Relaxed structures: MgCdZnO3

In MgCdZnO3, every Cd atom was replaced by Ca or Ge. Each began in the structure of MgCdZnO3, and the atoms and the lattice relaxed within its symmetry.

MgCaZnO3 (P3m1), relaxed in PBEsol (VASP):
{"group": "P3m1", "cell": {"a": 3.364, "c": 8.305}, "sites": [["Ca", "1b", "1/3", "2/3", 0.0001], ["Mg", "1a", 0, 0, 0.6533], ["O", "1a", 0, 0, 0.8899], ["O", "1b", "1/3", "2/3", 0.2732], ["O", "1c", "2/3", "1/3", 0.5847], ["Zn", "1c", "2/3", "1/3", 0.3488]]}

MgGeZnO3 (P3m1), unstable to distortion according to a learned potential, relaxed in PBEsol (VASP):
{"group": "P3m1", "cell": {"a": 3.253, "c": 8.57}, "sites": [["Ge", "1b", "1/3", "2/3", 0.0042], ["Mg", "1a", 0, 0, 0.6452], ["O", "1a", 0, 0, 0.883], ["O", "1b", "1/3", "2/3", 0.2837], ["O", "1c", "2/3", "1/3", 0.5851], ["Zn", "1c", "2/3", "1/3", 0.3488]]}

MgGeZnO3 (P3m1), held on the lattice of MgCdZnO3, relaxed in PBEsol (VASP):
{"group": "P3m1", "cell": {"a": 3.318, "c": 8.325}, "sites": [["Ge", "1b", "1/3", "2/3", 0.0029], ["Mg", "1a", 0, 0, 0.6433], ["O", "1a", 0, 0, 0.8857], ["O", "1b", "1/3", "2/3", 0.2856], ["O", "1c", "2/3", "1/3", 0.5866], ["Zn", "1c", "2/3", "1/3", 0.3458]]}
